Relaxed structures: AgGaSe2

Films of AgGaSe2 with (110) faces were cut to different thicknesses. Each has the bulk's composition, and bare surfaces. The in-plane lattice was held at the bulk's, and all atoms relaxed.

The (110) surface of AgGaSe2 (I-42d), 4.2 Å film, relaxed in PBEsol (VASP):
8
Lattice="6.9523 0 0 -1.9169 6.6828 0 0 0 15.3013" pbc="T T F"
Se 3.905 2.332 6.025
Se -0.685 5.837 6.755
Ga 3.227 0.425 7.21
Ag 5.841 3.101 7.437
Ag 2.365 3.101 7.864
Ga 6.703 0.425 8.092
Se 2.791 5.837 8.546
Se 0.429 2.332 9.277

The (110) surface of AgGaSe2 (I-42d), 6.3 Å film, relaxed in PBEsol (VASP):
12
Lattice="6.9523 0 0 -1.9169 6.6828 0 0 0 17.3932" pbc="T T F"
Se 3.596 2.383 6.204
Se -0.745 5.983 6.664
Ga 3.284 0.316 7.197
Ag 5.668 3.466 7.223
Se 2.853 5.662 8.5
Ag 3.113 2.893 8.697
Ga -1.874 6.65 8.697
Se 0.379 2.379 8.893
Ag 3.266 0.278 10.17
Ga 5.638 3.439 10.196
Se -0.921 5.749 10.729
Se 3.736 2.569 11.189
